Relaxed structures: Hg2GeSiAs4

A uniaxial stress strained Hg2GeSiAs4 along [001]. Positive strain is tensile. The atoms and the rest of the lattice relaxed, so that the only stress is the imposed one.

Hg2GeSiAs4 (I-4), relaxed in SOGGA (VASP):
{"group": "I-4", "cell": {"a": 5.886, "c": 11.196}, "sites": [["As", "8g", 0.22, 0.2557, 0.3723], ["Ge", "2b", 0, 0, 0.5], ["Hg", "2a", 0, 0, 0], ["Hg", "2d", 0, 0.5, 0.75], ["Si", "2c", 0, 0.5, 0.25]]}

Hg2GeSiAs4 (I-4), relaxed in PBEsol+D3 (GPAW):
{"group": "I-4", "cell": {"a": 5.866, "c": 11.126}, "sites": [["As", "8g", 0.2197, 0.2557, 0.3723], ["Ge", "2b", 0, 0, 0.5], ["Hg", "2a", 0, 0, 0], ["Hg", "2d", 0, 0.5, 0.75], ["Si", "2c", 0, 0.5, 0.25]]}

Hg2GeSiAs4 (I-4), relaxed in B1WC (VASP):
{"group": "I-4", "cell": {"a": 5.877, "c": 11.162}, "sites": [["As", "8g", 0.2184, 0.2555, 0.3724], ["Ge", "2b", 0, 0, 0.5], ["Hg", "2a", 0, 0, 0], ["Hg", "2d", 0, 0.5, 0.75], ["Si", "2c", 0, 0.5, 0.25]]}

Hg2GeSiAs4 (I-4), relaxed in HSE06 (our DFT code):
{"group": "I-4", "cell": {"a": 5.912, "c": 11.245}, "sites": [["As", "8g", 0.2166, 0.2558, 0.3721], ["Ge", "2b", 0, 0, 0.5], ["Hg", "2a", 0, 0, 0], ["Hg", "2d", 0, 0.5, 0.75], ["Si", "2c", 0, 0.5, 0.25]]}

Hg2GeSiAs4 (I-4), relaxed in optB88-vdW (SIESTA):
{"group": "I-4", "cell": {"a": 5.997, "c": 11.428}, "sites": [["As", "8g", 0.2211, 0.2567, 0.3718], ["Ge", "2b", 0, 0, 0.5], ["Hg", "2a", 0, 0, 0], ["Hg", "2d", 0, 0.5, 0.75], ["Si", "2c", 0, 0.5, 0.25]]}

Hg2GeSiAs4 (I-4), -2% uniaxial strain along [001], relaxed in r2SCAN (our DFT code):
{"group": "I-4", "cell": {"a": 5.984, "c": 10.989}, "sites": [["As", "8g", 0.2161, 0.2559, 0.3722], ["Ge", "2b", 0, 0, 0.5], ["Hg", "2a", 0, 0, 0], ["Hg", "2d", 0, 0.5, 0.75], ["Si", "2c", 0, 0.5, 0.25]]}

Hg2GeSiAs4 (I-4), -2% uniaxial strain along [001], relaxed in PBEsol (our DFT code):
{"group": "I-4", "cell": {"a": 5.947, "c": 11.008}, "sites": [["As", "8g", 0.2195, 0.2559, 0.3721], ["Ge", "2b", 0, 0, 0.5], ["Hg", "2a", 0, 0, 0], ["Hg", "2d", 0, 0.5, 0.75], ["Si", "2c", 0, 0.5, 0.25]]}

Hg2GeSiAs4 (I-4), -2% uniaxial strain along [001], relaxed in SOGGA (VASP):
{"group": "I-4", "cell": {"a": 5.93, "c": 10.971}, "sites": [["As", "8g", 0.2196, 0.2556, 0.3722], ["Ge", "2b", 0, 0, 0.5], ["Hg", "2a", 0, 0, 0], ["Hg", "2d", 0, 0.5, 0.75], ["Si", "2c", 0, 0.5, 0.25]]}

Hg2GeSiAs4 (I-4), -2% uniaxial strain along [001], relaxed in PBEsol+D3 (GPAW):
{"group": "I-4", "cell": {"a": 5.911, "c": 10.902}, "sites": [["As", "8g", 0.2193, 0.2557, 0.3722], ["Ge", "2b", 0, 0, 0.5], ["Hg", "2a", 0, 0, 0], ["Hg", "2d", 0, 0.5, 0.75], ["Si", "2c", 0, 0.5, 0.25]]}

Hg2GeSiAs4 (I-4), -2% uniaxial strain along [001], relaxed in B1WC (VASP):
{"group": "I-4", "cell": {"a": 5.92, "c": 10.937}, "sites": [["As", "8g", 0.218, 0.2555, 0.3724], ["Ge", "2b", 0, 0, 0.5], ["Hg", "2a", 0, 0, 0], ["Hg", "2d", 0, 0.5, 0.75], ["Si", "2c", 0, 0.5, 0.25]]}

Hg2GeSiAs4 (I-4), -2% uniaxial strain along [001], relaxed in HSE06 (our DFT code) (doubtful: the run may have ended in a false, metastable or unconverged electronic or spin state):
{"group": "I-4", "cell": {"a": 5.972, "c": 11.018}, "sites": [["As", "8g", 0.2167, 0.2558, 0.3722], ["Ge", "2b", 0, 0, 0.5], ["Hg", "2a", 0, 0, 0], ["Hg", "2d", 0, 0.5, 0.75], ["Si", "2c", 0, 0.5, 0.25]]}

Hg2GeSiAs4 (I-4), -1% uniaxial strain along [001], relaxed in r2SCAN (our DFT code):
{"group": "I-4", "cell": {"a": 5.962, "c": 11.101}, "sites": [["As", "8g", 0.2164, 0.2559, 0.3722], ["Ge", "2b", 0, 0, 0.5], ["Hg", "2a", 0, 0, 0], ["Hg", "2d", 0, 0.5, 0.75], ["Si", "2c", 0, 0.5, 0.25]]}

Hg2GeSiAs4 (I-4), -1% uniaxial strain along [001], relaxed in PBEsol (our DFT code):
{"group": "I-4", "cell": {"a": 5.925, "c": 11.12}, "sites": [["As", "8g", 0.2197, 0.2559, 0.3722], ["Ge", "2b", 0, 0, 0.5], ["Hg", "2a", 0, 0, 0], ["Hg", "2d", 0, 0.5, 0.75], ["Si", "2c", 0, 0.5, 0.25]]}

Hg2GeSiAs4 (I-4), -1% uniaxial strain along [001], relaxed in SOGGA (VASP):
{"group": "I-4", "cell": {"a": 5.908, "c": 11.083}, "sites": [["As", "8g", 0.2198, 0.2556, 0.3723], ["Ge", "2b", 0, 0, 0.5], ["Hg", "2a", 0, 0, 0], ["Hg", "2d", 0, 0.5, 0.75], ["Si", "2c", 0, 0.5, 0.25]]}

Hg2GeSiAs4 (I-4), -1% uniaxial strain along [001], relaxed in PBEsol+D3 (GPAW):
{"group": "I-4", "cell": {"a": 5.888, "c": 11.013}, "sites": [["As", "8g", 0.2195, 0.2557, 0.3723], ["Ge", "2b", 0, 0, 0.5], ["Hg", "2a", 0, 0, 0], ["Hg", "2d", 0, 0.5, 0.75], ["Si", "2c", 0, 0.5, 0.25]]}

Hg2GeSiAs4 (I-4), -1% uniaxial strain along [001], relaxed in B1WC (VASP):
{"group": "I-4", "cell": {"a": 5.899, "c": 11.048}, "sites": [["As", "8g", 0.2182, 0.2555, 0.3724], ["Ge", "2b", 0, 0, 0.5], ["Hg", "2a", 0, 0, 0], ["Hg", "2d", 0, 0.5, 0.75], ["Si", "2c", 0, 0.5, 0.25]]}

Hg2GeSiAs4 (I-4), -1% uniaxial strain along [001], relaxed in HSE06 (our DFT code):
{"group": "I-4", "cell": {"a": 5.932, "c": 11.13}, "sites": [["As", "8g", 0.2164, 0.2557, 0.3721], ["Ge", "2b", 0, 0, 0.5], ["Hg", "2a", 0, 0, 0], ["Hg", "2d", 0, 0.5, 0.75], ["Si", "2c", 0, 0.5, 0.25]]}

Hg2GeSiAs4 (I-4), +1% uniaxial strain along [001], relaxed in r2SCAN (our DFT code):
{"group": "I-4", "cell": {"a": 5.92, "c": 11.325}, "sites": [["As", "8g", 0.2169, 0.256, 0.3722], ["Ge", "2b", 0, 0, 0.5], ["Hg", "2a", 0, 0, 0], ["Hg", "2d", 0, 0.5, 0.75], ["Si", "2c", 0, 0.5, 0.25]]}

Hg2GeSiAs4 (I-4), +1% uniaxial strain along [001], relaxed in PBEsol (our DFT code):
{"group": "I-4", "cell": {"a": 5.883, "c": 11.345}, "sites": [["As", "8g", 0.2202, 0.256, 0.3722], ["Ge", "2b", 0, 0, 0.5], ["Hg", "2a", 0, 0, 0], ["Hg", "2d", 0, 0.5, 0.75], ["Si", "2c", 0, 0.5, 0.25]]}

Hg2GeSiAs4 (I-4), +1% uniaxial strain along [001], relaxed in SOGGA (VASP):
{"group": "I-4", "cell": {"a": 5.865, "c": 11.307}, "sites": [["As", "8g", 0.2203, 0.2557, 0.3723], ["Ge", "2b", 0, 0, 0.5], ["Hg", "2a", 0, 0, 0], ["Hg", "2d", 0, 0.5, 0.75], ["Si", "2c", 0, 0.5, 0.25]]}

Hg2GeSiAs4 (I-4), +1% uniaxial strain along [001], relaxed in PBEsol+D3 (GPAW):
{"group": "I-4", "cell": {"a": 5.844, "c": 11.236}, "sites": [["As", "8g", 0.2199, 0.2558, 0.3723], ["Ge", "2b", 0, 0, 0.5], ["Hg", "2a", 0, 0, 0], ["Hg", "2d", 0, 0.5, 0.75], ["Si", "2c", 0, 0.5, 0.25]]}

Hg2GeSiAs4 (I-4), +1% uniaxial strain along [001], relaxed in B1WC (VASP):
{"group": "I-4", "cell": {"a": 5.857, "c": 11.272}, "sites": [["As", "8g", 0.2187, 0.2555, 0.3724], ["Ge", "2b", 0, 0, 0.5], ["Hg", "2a", 0, 0, 0], ["Hg", "2d", 0, 0.5, 0.75], ["Si", "2c", 0, 0.5, 0.25]]}

Hg2GeSiAs4 (I-4), +1% uniaxial strain along [001], relaxed in HSE06 (our DFT code):
{"group": "I-4", "cell": {"a": 5.892, "c": 11.355}, "sites": [["As", "8g", 0.2169, 0.2558, 0.3721], ["Ge", "2b", 0, 0, 0.5], ["Hg", "2a", 0, 0, 0], ["Hg", "2d", 0, 0.5, 0.75], ["Si", "2c", 0, 0.5, 0.25]]}

Hg2GeSiAs4 (I-4), +2% uniaxial strain along [001], relaxed in r2SCAN (our DFT code):
{"group": "I-4", "cell": {"a": 5.9, "c": 11.438}, "sites": [["As", "8g", 0.2172, 0.256, 0.3722], ["Ge", "2b", 0, 0, 0.5], ["Hg", "2a", 0, 0, 0], ["Hg", "2d", 0, 0.5, 0.75], ["Si", "2c", 0, 0.5, 0.25]]}

Hg2GeSiAs4 (I-4), +2% uniaxial strain along [001], relaxed in PBEsol (our DFT code):
{"group": "I-4", "cell": {"a": 5.863, "c": 11.457}, "sites": [["As", "8g", 0.2204, 0.2561, 0.3722], ["Ge", "2b", 0, 0, 0.5], ["Hg", "2a", 0, 0, 0], ["Hg", "2d", 0, 0.5, 0.75], ["Si", "2c", 0, 0.5, 0.25]]}

Hg2GeSiAs4 (I-4), +2% uniaxial strain along [001], relaxed in SOGGA (VASP):
{"group": "I-4", "cell": {"a": 5.844, "c": 11.419}, "sites": [["As", "8g", 0.2205, 0.2558, 0.3723], ["Ge", "2b", 0, 0, 0.5], ["Hg", "2a", 0, 0, 0], ["Hg", "2d", 0, 0.5, 0.75], ["Si", "2c", 0, 0.5, 0.25]]}

Hg2GeSiAs4 (I-4), +2% uniaxial strain along [001], relaxed in PBEsol+D3 (GPAW):
{"group": "I-4", "cell": {"a": 5.823, "c": 11.347}, "sites": [["As", "8g", 0.2201, 0.2558, 0.3723], ["Ge", "2b", 0, 0, 0.5], ["Hg", "2a", 0, 0, 0], ["Hg", "2d", 0, 0.5, 0.75], ["Si", "2c", 0, 0.5, 0.25]]}

Hg2GeSiAs4 (I-4), +2% uniaxial strain along [001], relaxed in B1WC (VASP):
{"group": "I-4", "cell": {"a": 5.837, "c": 11.383}, "sites": [["As", "8g", 0.2189, 0.2556, 0.3724], ["Ge", "2b", 0, 0, 0.5], ["Hg", "2a", 0, 0, 0], ["Hg", "2d", 0, 0.5, 0.75], ["Si", "2c", 0, 0.5, 0.25]]}

Hg2GeSiAs4 (I-4), +2% uniaxial strain along [001], relaxed in HSE06 (our DFT code):
{"group": "I-4", "cell": {"a": 5.873, "c": 11.467}, "sites": [["As", "8g", 0.2171, 0.2558, 0.3722], ["Ge", "2b", 0, 0, 0.5], ["Hg", "2a", 0, 0, 0], ["Hg", "2d", 0, 0.5, 0.75], ["Si", "2c", 0, 0.5, 0.25]]}

Hg2GeSiAs4 (I-4), +2% uniaxial strain along [001], relaxed in optB88-vdW (SIESTA):
{"group": "I-4", "cell": {"a": 5.955, "c": 11.657}, "sites": [["As", "8g", 0.2218, 0.2568, 0.3718], ["Ge", "2b", 0, 0, 0.5], ["Hg", "2a", 0, 0, 0], ["Hg", "2d", 0, 0.5, 0.75], ["Si", "2c", 0, 0.5, 0.25]]}

Hg2GeSiAs4 (I-4), +2% uniaxial strain along [001], other dimensions held, relaxed in r2SCAN (our DFT code):
{"group": "I-4", "cell": {"a": 5.941, "c": 11.438}, "sites": [["As", "8g", 0.2169, 0.2561, 0.3722], ["Ge", "2b", 0, 0, 0.5], ["Hg", "2a", 0, 0, 0], ["Hg", "2d", 0, 0.5, 0.75], ["Si", "2c", 0, 0.5, 0.25]]}

Hg2GeSiAs4 (I-4), +2% uniaxial strain along [001], other dimensions held, relaxed in PBEsol (our DFT code):
{"group": "I-4", "cell": {"a": 5.904, "c": 11.457}, "sites": [["As", "8g", 0.2202, 0.2561, 0.3721], ["Ge", "2b", 0, 0, 0.5], ["Hg", "2a", 0, 0, 0], ["Hg", "2d", 0, 0.5, 0.75], ["Si", "2c", 0, 0.5, 0.25]]}

Hg2GeSiAs4 (I-4), +2% uniaxial strain along [001], other dimensions held, relaxed in SOGGA (VASP):
{"group": "I-4", "cell": {"a": 5.886, "c": 11.419}, "sites": [["As", "8g", 0.2203, 0.2558, 0.3723], ["Ge", "2b", 0, 0, 0.5], ["Hg", "2a", 0, 0, 0], ["Hg", "2d", 0, 0.5, 0.75], ["Si", "2c", 0, 0.5, 0.25]]}

Hg2GeSiAs4 (I-4), +2% uniaxial strain along [001], other dimensions held, relaxed in PBEsol+D3 (GPAW):
{"group": "I-4", "cell": {"a": 5.866, "c": 11.347}, "sites": [["As", "8g", 0.2199, 0.2558, 0.3723], ["Ge", "2b", 0, 0, 0.5], ["Hg", "2a", 0, 0, 0], ["Hg", "2d", 0, 0.5, 0.75], ["Si", "2c", 0, 0.5, 0.25]]}

Hg2GeSiAs4 (I-4), +2% uniaxial strain along [001], other dimensions held, relaxed in B1WC (VASP):
{"group": "I-4", "cell": {"a": 5.878, "c": 11.383}, "sites": [["As", "8g", 0.2187, 0.2556, 0.3724], ["Ge", "2b", 0, 0, 0.5], ["Hg", "2a", 0, 0, 0], ["Hg", "2d", 0, 0.5, 0.75], ["Si", "2c", 0, 0.5, 0.25]]}

Hg2GeSiAs4 (I-4), +2% uniaxial strain along [001], other dimensions held, relaxed in HSE06 (our DFT code):
{"group": "I-4", "cell": {"a": 5.93, "c": 11.467}, "sites": [["As", "8g", 0.2175, 0.256, 0.3722], ["Ge", "2b", 0, 0, 0.5], ["Hg", "2a", 0, 0, 0], ["Hg", "2d", 0, 0.5, 0.75], ["Si", "2c", 0, 0.5, 0.25]]}
